Computed properties of NbWO5 (I4mm)

NbWO5 was modelled from HfWO5 (I4mm; itself made from Ta2O5 by substitution) by replacing Hf by Nb.

Method
We optimised the atoms and lattice with plane-wave PBE, keeping the symmetry. For comparison we relaxed it with the machine-learned potential CHGNet 0.3.0.

Computing times, on virtual CPUs of a shared Intel Xeon (Granite Rapids) server
Method | k-points | One run
PBE | 10×10×10 | 96 s on 1 CPU
CHGNet 0.3.0 | n/a | under 1 s on 1 CPU
One run is the wall time to compute the 7-atom cell from scratch, at fixed geometry with those k-points, plus any analysis of its bands, orbitals and charges, which differs between methods.

A machine-learned potential finds that this structure, once disturbed, distorts and gains at least 88 meV per atom. The density of states is a broadened average over interpolated bands, and can be 20% or more from the value at the Fermi level itself.

Properties
Method | Formation energy (eV/atom) | Volume per atom (Å³) | Density of states at E_F (states/eV per atom) | Highest phonon at Γ (cm⁻¹)
PBE | −2.242 | 18.64 | 0.28 | 932
CHGNet 0.3.0 | n/a | 18.93 | n/a | 1087

It has no band gap in PBE, and the states at the Fermi level are mainly Nb d and W d.

Stability
At 0 K, PBE finds no imaginary vibration at the zone centre, though CHGNet 0.3.0 finds it unstable, with imaginary vibration at the zone centre (down to 177i cm⁻¹).

Structure
The crystal is tetragonal, I4mm (No. 107), with a = 5.272 Å, c = 9.392 Å. Its sites are O 2a (0, 0, 0.996), 8c (0.254, 0.254, 0.251); Nb 2a (0, 0, 0.201); W 2a (0, 0, 0.800).